Relaxed structures: NdCo2P2

Films of NdCo2P2 with (101) faces were cut to different thicknesses. Each has the bulk's composition, and bare surfaces. The in-plane lattice was held at the bulk's, and all atoms relaxed.

The (101) surface of NdCo2P2 (I4/mmm), 3.5 Å film, spin-polarized, relaxed in PBEsol:
5
Lattice="3.785 0 0 -1.8925 5.2257 0 0 0 15.5975" pbc="T T F"
P 1.893 0.463 6.513
Co 0 1.294 7.033
Nd 1.893 3.855 7.799
Co 1.893 1.19 8.565
P 0 2.021 9.085

The (101) surface of NdCo2P2 (I4/mmm), 7.1 Å film, spin-polarized, relaxed in PBEsol:
10
Lattice="3.785 0 0 -1.8925 5.2257 0 0 0 19.1256" pbc="T T F"
P 1.893 0.891 6.55
Co 0 1.58 7.211
Nd 1.893 3.873 7.468
Co 1.893 0.998 8.789
P 0 2.033 9.284
P 0 4.306 9.842
Co 0 0.115 10.336
Nd 1.893 2.466 11.658
Co 0 4.759 11.914
P 0 0.222 12.575
